Crystal record: La3Pt6Cu2Au (C2/m)

This crystal was built from LaPd2Au (P4/mmm) by replacing Pd by Pt, then replacing 66.7% of the Au by Cu in an ordered pattern.

The geometry is from PBEsol (420 eV cutoff) under symmetry constraints. Values from the hybrid HSE06 and r2SCAN follow a separate relaxation.

Computing times, on virtual CPUs of a shared AMD EPYC server
Method | k-points | One run
PBEsol | 10×10×7 | 2.3 min on 2 CPUs
r2SCAN | 10×10×7 | 2.2 min on 4 CPUs
HSE06 | 10×10×7 | 3.2 min on 16 CPUs
One run is the wall time to compute the 12-atom cell from scratch, at fixed geometry with those k-points, plus any analysis of its bands, orbitals and charges, which differs between methods.

A machine-learned potential finds that this structure, once disturbed, distorts and gains at least 60 meV per atom. HSE06 tends to make a metal's bands too wide and its moments too large, so a GGA is often nearer to measurement. The density of states is a broadened average over interpolated bands, and can be 20% or more from the value at the Fermi level itself. The k-mesh alone changes the proportions of a cell here by 2.1%, so axial ratios and single lattice constants are uncertain by about that much.

Property | Method and value
Formation energy (eV/atom) | PBEsol gives −0.620, HSE06 gives −0.764, r2SCAN gives −0.684
Volume per atom (Å³) | PBEsol gives 18.18, HSE06 gives 18.79, r2SCAN gives 18.84
Bulk modulus (GPa) | PBEsol gives 139
Density of states within 0.4 eV of E_F (states/eV per atom) | PBEsol gives 0.26, HSE06 gives 0.20, r2SCAN gives 0.26
Shear modulus (GPa) | PBEsol gives 33

It has no band gap in PBEsol. It has none in HSE06 either. The machine-learned potential PET-OMat-S has no result, as it relaxes the crystal to another structure.

At 0 K, PBEsol finds no imaginary vibration at the zone centre, though r2SCAN finds a vibration that is very soft or unstable.

Monoclinic, C2/m (No. 12), with a = 10.110 Å, b = 5.970 Å, c = 7.233 Å, β = 91.6°
Pt 8j (0.4168, 0.248, 0.163), 4f (1/4, 1/4, 1/2)
La 4i (0.1688, 0, 0.164), 2d (0, 1/2, 1/2)
Au 2c (0, 0, 1/2)
Cu 4i (0.6615, 0, 0.162)